Relaxed structures: La

In pure La, a fraction x of the La atoms was replaced by Y. Every composition used one cell of 4 atoms, and the atoms and the lattice relaxed.

La (Fm-3m), relaxed in LDA (VASP):
{"group": "Fm-3m", "cell": {"a": 5.031}, "sites": [["La", "4a", 0, 0, 0]]}

La3Y (Pm-3m), relaxed in LDA (VASP):
{"group": "Pm-3m", "cell": {"a": 5.03}, "sites": [["La", "3c", 0, 0.5, 0.5], ["Y", "1a", 0, 0, 0]]}

LaY (P4/mmm), relaxed in PBEsol (Quantum ESPRESSO) (doubtful):
{"group": "P4/mmm", "cell": {"a": 3.652, "c": 4.92}, "sites": [["La", "1d", 0.5, 0.5, 0.5], ["Y", "1a", 0, 0, 0]]}

LaY (P4/mmm), relaxed in LDA (VASP):
{"group": "P4/mmm", "cell": {"a": 3.581, "c": 4.857}, "sites": [["La", "1d", 0.5, 0.5, 0.5], ["Y", "1a", 0, 0, 0]]}

LaY3 (Pm-3m), relaxed in PBEsol (Quantum ESPRESSO):
{"group": "Pm-3m", "cell": {"a": 5.033}, "sites": [["La", "1b", 0.5, 0.5, 0.5], ["Y", "3d", 0, 0, 0.5]]}

LaY3 (Pm-3m), relaxed in LDA (VASP):
{"group": "Pm-3m", "cell": {"a": 4.955}, "sites": [["La", "1b", 0.5, 0.5, 0.5], ["Y", "3d", 0, 0, 0.5]]}

Y (Fm-3m), relaxed in PBEsol (Quantum ESPRESSO):
{"group": "Fm-3m", "cell": {"a": 4.973}, "sites": [["Y", "4a", 0, 0, 0]]}

Y (Fm-3m), relaxed in LDA (VASP):
{"group": "Fm-3m", "cell": {"a": 4.896}, "sites": [["Y", "4a", 0, 0, 0]]}
